Computed properties of NbRu2IrO8 (Cmm2)

NbRu2IrO8 was built from TiRu2IrO8 (Cmm2; itself made from RuO2 by substitution) by replacing Ti by Nb.

Method
Structure relaxed by LDA in the program VASP. Relaxed separately: the machine-learned potential PET-OMat-S.

Computing times, on virtual CPUs of a shared server
Method | k-points | One run
LDA (VASP) | 7×7×5 | 2.6 min on 2 CPUs
revTPSS (VASP) | 7×7×5 | 6.7 min on 2 CPUs
PET-OMat-S | n/a | under 1 s on 1 CPU
One run is the wall time to compute the 12-atom cell from scratch, at fixed geometry with those k-points, plus any analysis of its bands, orbitals and charges, which differs between methods.

A machine-learned potential finds that this structure, once disturbed, distorts and gains at least 7 meV per atom. The density of states is a broadened average over interpolated bands, and can be 20% or more from the value at the Fermi level itself.

Structure
{"space_group": "Cmm2 (No. 35)", "abc_angstrom": [6.41, 6.537, 6.049], "angles": [90, 90, 90], "sites": [["O", "4d", 0.1915, 0, 0.2511], ["O", "4e", 0, 0.3049, 0.0035], ["O", "4d", 0.2014, 0, 0.7456], ["O", "4e", 0, 0.2924, 0.4948], ["Nb", "2b", 0, 0.5, 0.264], ["Ru", "2b", 0, 0.5, 0.7454], ["Ru", "2a", 0, 0, 0.5061], ["Ir", "2a", 0, 0, 0.9947]]}

Stability
At 0 K, PET-OMat-S finds it unstable, with imaginary vibration in a supercell of 48 atoms (down to 88i cm⁻¹).

Properties
Formation energy (eV/atom): LDA gives −1.799
Volume per atom (Å³): LDA gives 10.56, PET-OMat-S gives 11.19
Bulk modulus (GPa): PET-OMat-S gives 238
Density of states within 0.4 eV of E_F (states/eV per atom): LDA gives 0.48

It has no band gap in LDA, and the states at the Fermi level are mainly Ru d and O p.